Relaxed structures: MnNiTi2O6

In MnNiTi2O6, one Ni atom in 4 was replaced by Cu or Au. All runs used one cell of 40 atoms, in which the atoms and the lattice relaxed.

MnNiTi2O6 (R3), spin-polarized, relaxed in r2SCAN:
{"group": "R3", "cell": {"a": 5.087, "c": 13.842}, "sites": [["Mn", "3a", 0, 0, 0.7196], ["Ni", "3a", 0, 0, 0.2072], ["O", "9b", 0.0092, 0.3688, 0.2722], ["O", "9b", 0.0131, 0.6296, 0.7739], ["Ti", "3a", 0, 0, 0.5037], ["Ti", "3a", 0, 0, 0.9984]]}

Cu substituting for Ni in MnNiTi2O6 (R3), 1 in 4, spin-polarized, relaxed in r2SCAN:
{"group": "R3", "cell": {"a": 10.166, "c": 13.853}, "sites": [["Cu", "3a", 0, 0, 0.7843], ["Mn", "3a", 0, 0, 0.2801], ["Mn", "9b", 0.1667, 0.833, 0.6175], ["Ni", "9b", 0.0003, 0.5005, 0.7928], ["O", "9b", 0.0032, 0.3191, 0.7284], ["O", "9b", 0.0052, 0.6899, 0.2256], ["O", "9b", 0.0077, 0.1917, 0.226], ["O", "9b", 0.0079, 0.8172, 0.7251], ["O", "9b", 0.0119, 0.851, 0.3942], ["O", "9b", 0.015, 0.1619, 0.8949], ["O", "9b", 0.1708, 0.1528, 0.061], ["O", "9b", 0.173, 0.0237, 0.5597], ["Ti", "3a", 0, 0, 0.0004], ["Ti", "3a", 0, 0, 0.4967], ["Ti", "9b", 0.0017, 0.5018, 0.0008], ["Ti", "9b", 0.0025, 0.4995, 0.4973]]}

Cu substituting for Ni in MnNiTi2O6 (R3), 1 in 4, spin-polarized, relaxed in PBE:
{"group": "R3", "cell": {"a": 10.188, "c": 14.032}, "sites": [["Cu", "3a", 0, 0, 0.7723], ["Mn", "3a", 0, 0, 0.283], ["Mn", "9b", 0.167, 0.8321, 0.6215], ["Ni", "9b", 0.0001, 0.5007, 0.7942], ["O", "9b", 0.0036, 0.3192, 0.7279], ["O", "9b", 0.0036, 0.6845, 0.2255], ["O", "9b", 0.0079, 0.1879, 0.2262], ["O", "9b", 0.0101, 0.816, 0.7231], ["O", "9b", 0.0105, 0.1638, 0.8969], ["O", "9b", 0.0106, 0.8507, 0.3933], ["O", "9b", 0.171, 0.1534, 0.0605], ["O", "9b", 0.1719, 0.0186, 0.5601], ["Ti", "3a", 0, 0, 0.497], ["Ti", "3a", 0, 0, 0.9995], ["Ti", "9b", 0.0032, 0.5026, 0.9995], ["Ti", "9b", 0.0042, 0.4989, 0.4977]]}

Au substituting for Ni in MnNiTi2O6 (R3), 1 in 4, spin-polarized, relaxed in r2SCAN:
{"group": "R3", "cell": {"a": 10.248, "c": 13.86}, "sites": [["Au", "3a", 0, 0, 0.7361], ["Mn", "3a", 0, 0, 0.2796], ["Mn", "9b", 0.1683, 0.8284, 0.6196], ["Ni", "9b", 0.0005, 0.5009, 0.7933], ["O", "9b", 0.002, 0.3174, 0.73], ["O", "9b", 0.0047, 0.6907, 0.2256], ["O", "9b", 0.0096, 0.1919, 0.2271], ["O", "9b", 0.011, 0.8531, 0.3952], ["O", "9b", 0.0123, 0.796, 0.7238], ["O", "9b", 0.0181, 0.1692, 0.9011], ["O", "9b", 0.1669, 0.15, 0.0629], ["O", "9b", 0.1735, 0.0208, 0.5598], ["Ti", "3a", 0, 0, 0.5], ["Ti", "3a", 0, 0, 0.9998], ["Ti", "9b", 0.0034, 0.4987, 0.4995], ["Ti", "9b", 0.009, 0.504, 0.0005]]}

Au substituting for Ni in MnNiTi2O6 (R3), 1 in 4, spin-polarized, relaxed in PBE:
{"group": "R3", "cell": {"a": 10.285, "c": 14.047}, "sites": [["Au", "3a", 0, 0, 0.7349], ["Mn", "3a", 0, 0, 0.2849], ["Mn", "9b", 0.1687, 0.8278, 0.6211], ["Ni", "9b", 0.0007, 0.5008, 0.7948], ["O", "9b", 0.0019, 0.3178, 0.7296], ["O", "9b", 0.0039, 0.6875, 0.225], ["O", "9b", 0.0093, 0.1873, 0.2274], ["O", "9b", 0.0102, 0.8528, 0.3944], ["O", "9b", 0.0127, 0.7962, 0.7229], ["O", "9b", 0.0163, 0.1707, 0.9009], ["O", "9b", 0.1673, 0.1505, 0.0614], ["O", "9b", 0.1729, 0.0169, 0.5599], ["Ti", "3a", 0, 0, 0.5008], ["Ti", "3a", 0, 0, 0.9991], ["Ti", "9b", 0.0025, 0.4979, 0.4994], ["Ti", "9b", 0.0092, 0.5037, 0.0002]]}
